Relaxed structures: Li2SiO3

Films of Li2SiO3 with (110) faces were cut to different thicknesses. Each has the bulk's composition, and bare surfaces. The in-plane lattice was held at the bulk's, and all atoms relaxed.

The (110) surface of Li2SiO3 (Cmc21), 4.6 Å film, relaxed in r2SCAN:
12
Lattice="4.6639 0 0 0 5.3912 0 0 0 16.4863" pbc="T T F"
O 3.99 0.385 6.617
Li 0.028 2.182 6.551
O 1.853 2.044 6.757
Si 2.537 0.681 7.109
O 1.874 5.076 8.139
Li 0.001 4.813 8.21
O 4.206 2.976 8.347
Li 2.333 3.238 8.276
Si 0.205 1.98 9.377
O 4.185 0.616 9.729
Li 2.36 0.478 9.935
O 1.658 2.275 9.869

The (110) surface of Li2SiO3 (Cmc21), 4.6 Å film, relaxed in LDA:
12
Lattice="4.6034 0 0 0 5.3157 0 0 0 16.4863" pbc="T T F"
Li 0.024 2.174 6.567
O 3.961 0.401 6.662
O 1.815 2.047 6.796
Si 2.51 0.695 7.161
Li 0.001 4.735 8.204
O 1.838 5.001 8.17
O 4.14 2.937 8.317
Li 2.302 3.203 8.282
Si 0.209 1.928 9.325
O 4.117 0.576 9.69
O 1.66 2.222 9.824
Li 2.325 0.449 9.919

The (110) surface of Li2SiO3 (Cmc21), 9.2 Å film, relaxed in r2SCAN:
24
Lattice="4.6639 0 0 0 5.3912 0 0 0 21.0695" pbc="T T F"
O 4.039 0.406 6.563
O 1.919 2.08 6.698
Li 0.085 2.199 6.675
Si 2.578 0.7 7.021
O 1.905 5.092 8.041
Li 2.356 3.278 8.087
Li 0.029 4.909 8.168
O 4.251 3.025 8.395
O 4.212 0.67 9.737
Si 4.62 2.214 9.718
Li 2.294 0.345 9.837
O 1.605 2.344 10.012
O 3.937 2.976 11.058
Li 4.626 4.975 11.232
O 1.88 4.651 11.332
Si 2.288 3.107 11.351
O 1.919 2.295 12.675
Li 2.361 0.411 12.901
O 4.237 0.229 13.028
Li 0.024 2.042 12.983
Si 0.246 4.62 14.049
Li 2.417 3.122 14.394
O 4.251 3.241 14.372
O 1.707 4.914 14.507

The (110) surface of Li2SiO3 (Cmc21), 9.2 Å film, relaxed in LDA:
24
Lattice="4.6034 0 0 0 5.3157 0 0 0 21.0695" pbc="T T F"
O 4.009 0.422 6.635
Li 0.079 2.194 6.726
O 1.885 2.087 6.763
Si 2.547 0.711 7.09
Li 2.318 3.242 8.144
O 1.872 5.023 8.103
Li 0.027 4.844 8.203
O 4.185 2.998 8.409
O 4.148 0.643 9.743
Si 4.565 2.18 9.72
Li 2.262 0.348 9.854
O 1.609 2.305 9.999
O 3.911 2.941 11.071
Li 4.564 4.898 11.216
Si 2.263 3.066 11.349
O 1.846 4.603 11.326
O 1.883 2.248 12.66
Li 2.329 0.402 12.866
Li 0.016 2.004 12.926
O 4.174 0.223 12.967
Si 0.245 4.535 13.979
Li 2.381 3.052 14.343
O 4.186 3.159 14.307
O 1.707 4.824 14.435

The (110) surface of Li2SiO3 (Cmc21), 13.7 Å film, relaxed in r2SCAN:
36
Lattice="4.6639 0 0 0 5.3912 0 0 0 25.6527" pbc="T T F"
O 4.057 0.406 6.534
Li 0.1 2.199 6.639
O 1.934 2.079 6.655
Si 2.593 0.701 6.983
Li 2.369 3.279 8.047
O 1.922 5.095 8.007
Li 0.044 4.91 8.149
O 4.26 3.019 8.357
O 4.24 0.67 9.726
Si 4.638 2.216 9.683
Li 2.319 0.349 9.795
O 1.626 2.364 9.96
O 3.957 2.984 11.023
Si 2.306 3.119 11.301
O 1.911 4.665 11.293
Li 4.651 4.995 11.283
O 1.923 2.297 12.613
Li 2.323 0.427 12.767
Li 4.655 2.163 12.885
O 4.255 0.292 13.04
Li 2.319 2.986 14.37
O 4.243 3.316 14.36
Si 4.638 4.861 14.352
O 1.625 4.996 14.63
O 3.958 0.226 15.693
O 1.908 1.919 15.926
Li 4.651 2.241 15.858
Si 2.307 0.373 15.969
O 1.928 4.962 17.295
Li 2.376 3.07 17.503
O 4.253 2.886 17.646
Li 0.037 4.702 17.606
Si 0.261 1.888 18.669
Li 2.432 0.391 19.014
O 4.266 0.51 18.998
O 1.725 2.184 19.119

The (110) surface of Li2SiO3 (Cmc21), 13.7 Å film, relaxed in LDA:
36
Lattice="4.6034 0 0 0 5.3157 0 0 0 25.6527" pbc="T T F"
O 4.027 0.42 6.641
Li 0.094 2.192 6.724
O 1.9 2.085 6.753
Si 2.562 0.711 7.087
Li 2.331 3.243 8.136
O 1.888 5.026 8.104
Li 0.041 4.845 8.22
O 4.194 2.991 8.405
Si 4.582 2.183 9.72
Li 2.286 0.354 9.847
O 4.175 0.644 9.77
O 1.628 2.325 9.983
O 3.929 2.954 11.068
Si 2.279 3.082 11.333
O 1.877 4.62 11.321
Li 4.587 4.921 11.301
O 1.889 2.256 12.635
Li 2.291 0.423 12.778
Li 4.592 2.13 12.875
O 4.19 0.297 13.017
O 4.178 3.249 14.331
Si 4.581 4.787 14.319
Li 2.286 2.948 14.352
O 1.627 4.915 14.585
O 3.93 0.228 15.67
Li 4.588 2.199 15.806
Si 2.28 0.37 15.933
O 1.873 1.909 15.883
O 1.892 4.878 17.248
Li 2.343 3.024 17.432
O 4.19 2.843 17.549
Li 0.029 4.626 17.517
Si 0.26 1.842 18.566
Li 2.396 0.361 18.929
O 4.202 0.468 18.9
O 1.725 2.134 19.011
